Relaxed structures: Ni2GeSi

In Ni2GeSi, every Ni atom was replaced by Co, Pd or Pt. Each began in the structure of Ni2GeSi, and the atoms and the lattice relaxed within its symmetry.

Pt2GeSi (Pmc21), held on the lattice of Ni2GeSi, relaxed in PBEsol (GPAW):
{"group": "Pmc2_1", "cell": {"a": 3.429, "b": 5.63, "c": 5.183}, "sites": [["Ge", "2a", 0, 0.3372, 0.1638], ["Pt", "2a", 0, 0.0649, 0.5172], ["Pt", "2b", 0.5, 0.4283, 0.487], ["Si", "2b", 0.5, 0.1633, 0.8319]]}
